Computed properties of Sc5Ru4In (P4/mmm)

The starting structure is a calculated one from the Open Quantum Materials Database.

How was it computed?
r2SCAN: meta-GGA DFT (our DFT code), gave the structure
HSE06: hybrid DFT (our DFT code), at the r2SCAN geometry
PBEsol: plane-wave DFT (our DFT code), relaxed for itself
PET-MAD-S 1.6: machine-learned potential, relaxed for itself

Computing times, on virtual CPUs of a shared AMD EPYC server
Method | k-points | One run
r2SCAN (our DFT code) | 9×9×2 | 40 s on 1 CPU
r2SCAN (VASP) | 9×9×2 | not given
PBEsol (our DFT code) | 9×9×2 | 30 s on 1 CPU
mBEEF (VASP) | 9×9×2 | not given
r2SCAN+D3(BJ)-ATM (our DFT code) | 9×9×2 | 32 s on 1 CPU
HSE06 (our DFT code) | 9×9×2 | 40 s on 6 CPUs
PET-MAD-S 1.6 | n/a | under 1 s on 1 CPU
One run is the wall time to compute the 10-atom cell from scratch, at fixed geometry with those k-points, plus any analysis of its bands, orbitals and charges, which differs between methods.

HSE06 tends to make a metal's bands too wide and its moments too large, so a GGA is often nearer to measurement. The density of states is a broadened average over interpolated bands, and can be 20% or more from the value at the Fermi level itself.

Where are the atoms?
data_Sc5Ru4In
_symmetry_space_group_name_H-M 'P4/mmm'
_symmetry_Int_Tables_number 123
_cell_length_a 3.232
_cell_length_b 3.232
_cell_length_c 16.79
_cell_angle_alpha 90
_cell_angle_beta 90
_cell_angle_gamma 90
loop_
_atom_site_label
_atom_site_fract_x
_atom_site_fract_y
_atom_site_fract_z
Sc1 0 0 0
Sc2 0 0 0.1876
Sc3 0 0 0.3715
Ru1 0.5 0.5 0.0954
Ru2 0.5 0.5 0.2865
In1 0.5 0.5 0.5

What does the calculation predict?
Property | Method and value
Formation energy (eV/atom) | r2SCAN gives −0.632, PBEsol gives −0.547, PET-MAD-S 1.6 gives −0.631
Volume per atom (Å³) | r2SCAN gives 17.54, PBEsol gives 17.08, PET-MAD-S 1.6 gives 17.51
Bulk modulus (GPa) | PBEsol gives 123, PET-MAD-S 1.6 gives 105
Density of states at E_F (states/eV per atom) | r2SCAN gives 0.55, HSE06 gives 0.43, PBEsol gives 0.63
Shear modulus (GPa) | PBEsol gives 54, PET-MAD-S 1.6 gives 53
Debye temperature from elasticity (K) | PBEsol gives 355, PET-MAD-S 1.6 gives 349

It has no band gap in r2SCAN, and the states at the Fermi level are mainly Sc d and Ru d. It has none in HSE06 either.

What is known of its stability?
At 0 K, PBEsol finds no imaginary vibration at the zone centre.